Relaxed structures: Fe2PtPd

Hydrostatic pressure was applied to Fe2PtPd. The atoms and the lattice relaxed at each pressure.

Fe2PtPd (Cmmm), at 2 GPa, spin-polarized, relaxed in PBEsol (GPAW):
{"group": "Cmmm", "cell": {"a": 5.346, "b": 7.425, "c": 2.671}, "sites": [["Fe", "4e", 0.25, 0.25, 0], ["Pd", "2c", 0, 0.5, 0.5], ["Pt", "2d", 0, 0, 0.5]]}

Fe2PtPd (Cmmm), at 4 GPa, spin-polarized, relaxed in PBEsol (GPAW):
{"group": "Cmmm", "cell": {"a": 5.329, "b": 7.405, "c": 2.663}, "sites": [["Fe", "4e", 0.25, 0.25, 0], ["Pd", "2c", 0, 0.5, 0.5], ["Pt", "2d", 0, 0, 0.5]]}

Fe2PtPd (Cmmm), at 6 GPa, spin-polarized, relaxed in PBEsol (GPAW):
{"group": "Cmmm", "cell": {"a": 5.314, "b": 7.385, "c": 2.656}, "sites": [["Fe", "4e", 0.25, 0.25, 0], ["Pd", "2c", 0, 0.5, 0.5], ["Pt", "2d", 0, 0, 0.5]]}

Fe2PtPd (Cmmm), at 8 GPa, spin-polarized, relaxed in PBEsol (GPAW):
{"group": "Cmmm", "cell": {"a": 5.299, "b": 7.366, "c": 2.648}, "sites": [["Fe", "4e", 0.25, 0.25, 0], ["Pd", "2c", 0, 0.5, 0.5], ["Pt", "2d", 0, 0, 0.5]]}
